Relaxed structures: Mg2STe

Films of Mg2STe with (11-20) faces were cut to different thicknesses. Each has the bulk's composition, and bare surfaces. Indices refer to the conventional cell of the ordered crystal (P3m1). The in-plane lattice was held at the bulk's, and all atoms relaxed.

The (11-20) surface of Mg2STe (P3m1), 4.3 Å film, relaxed in PBEsol:
16
Lattice="7.4358 0 0 0 13.7967 0 0 0 15.1465" pbc="T T F"
Te 2.222 1.303 6.171
Te 5.878 11.67 6.259
S 5.974 4.402 6.567
S 0.837 7.892 6.83
Mg 6.265 6.644 7.199
Mg 0.385 10.103 7.448
Mg 0.408 3.203 7.547
Mg 0.338 13.556 7.548
Mg 4.125 3.203 7.6
Mg 4.056 13.556 7.599
Mg 4.103 10.103 7.698
Mg 2.547 6.644 7.947
S 4.555 7.892 8.317
S 2.257 4.402 8.579
Te 2.16 11.67 8.887
Te 5.94 1.303 8.975

The (11-20) surface of Mg2STe (P3m1), 6.4 Å film, relaxed in PBEsol:
24
Lattice="7.4358 0 0 0 13.7967 0 0 0 17.293" pbc="T T F"
Te 1.523 1.089 6.122
Te 5.959 11.016 6.123
S 6.12 4.528 6.611
S 1.253 7.626 6.611
Mg 6.656 13.589 6.724
Mg 0.91 9.951 6.796
Mg 0.856 3.607 6.941
Mg 6.478 6.828 6.984
Mg 2.444 0.378 8.647
Te 5.142 1.052 8.647
Mg 4.93 3.908 8.647
S 2.435 4.458 8.647
Mg 2.444 6.97 8.647
S 4.906 7.738 8.647
Mg 5.011 10.244 8.647
Te 2.41 11.311 8.647
Mg 6.478 6.828 10.309
Mg 0.856 3.607 10.352
Mg 0.91 9.951 10.497
Mg 6.656 13.589 10.569
S 6.12 4.528 10.682
S 1.253 7.626 10.682
Te 1.523 1.089 11.171
Te 5.959 11.016 11.17

The (11-20) surface of Mg2STe (P3m1), 8.6 Å film, relaxed in PBEsol:
32
Lattice="7.4358 0 0 0 13.7967 0 0 0 19.4395" pbc="T T F"
Te 1.455 1.076 6.015
Te 5.975 11.047 6
S 1.24 7.637 6.643
S 6.181 4.486 6.677
Mg 6.659 13.565 6.833
Mg 0.845 9.946 6.86
Mg 0.849 3.482 7.17
Mg 6.548 6.746 7.184
Mg 2.51 0.196 8.382
Mg 4.968 10.156 8.418
Mg 4.899 3.909 8.617
Mg 2.471 7.006 8.615
Te 5.095 1.088 8.674
S 2.452 4.516 8.738
S 4.919 7.693 8.744
Te 2.42 11.201 8.694
S 6.17 4.516 10.701
S 1.201 7.693 10.696
Te 6.138 11.201 10.746
Te 1.377 1.088 10.765
Mg 1.181 3.909 10.822
Mg 6.189 7.006 10.825
Mg 1.251 10.156 11.021
Mg 6.228 0.196 11.057
Mg 4.567 3.482 12.27
Mg 2.83 6.746 12.255
Mg 4.563 9.946 12.579
Mg 2.941 13.565 12.607
S 2.463 4.486 12.762
S 4.958 7.637 12.796
Te 5.173 1.076 13.424
Te 2.257 11.047 13.439

The (11-20) surface of Mg2STe (P3m1), 10.7 Å film, relaxed in PBEsol:
40
Lattice="7.4358 0 0 0 13.7967 0 0 0 21.5861" pbc="T T F"
Te 1.48 1.078 6.013
Te 5.967 10.998 5.958
S 1.244 7.591 6.722
Mg 6.661 13.543 6.695
S 6.176 4.45 6.776
Mg 0.85 9.907 6.777
Mg 0.864 3.463 7.194
Mg 6.54 6.715 7.227
Mg 2.469 0.228 8.432
Mg 4.972 10.16 8.411
Te 5.081 1.053 8.521
Te 2.424 11.221 8.552
Mg 4.928 3.871 8.749
Mg 2.475 6.968 8.706
S 4.899 7.705 8.742
S 2.485 4.489 8.756
Mg 6.227 0.034 10.793
Te 1.31 1.159 10.793
Mg 1.187 3.987 10.793
S 6.179 4.601 10.793
Mg 6.158 7.086 10.793
S 1.213 7.612 10.793
Mg 1.278 10.074 10.793
Te 6.135 11.046 10.793
Mg 4.928 3.871 12.837
S 2.485 4.489 12.83
S 4.899 7.705 12.844
Mg 2.475 6.968 12.88
Te 2.424 11.221 13.034
Te 5.081 1.053 13.066
Mg 2.469 0.228 13.154
Mg 4.972 10.16 13.175
Mg 0.864 3.463 14.393
Mg 6.54 6.715 14.36
S 6.176 4.45 14.81
Mg 0.85 9.907 14.809
S 1.244 7.591 14.864
Mg 6.661 13.543 14.891
Te 1.48 1.078 15.573
Te 5.967 10.998 15.629
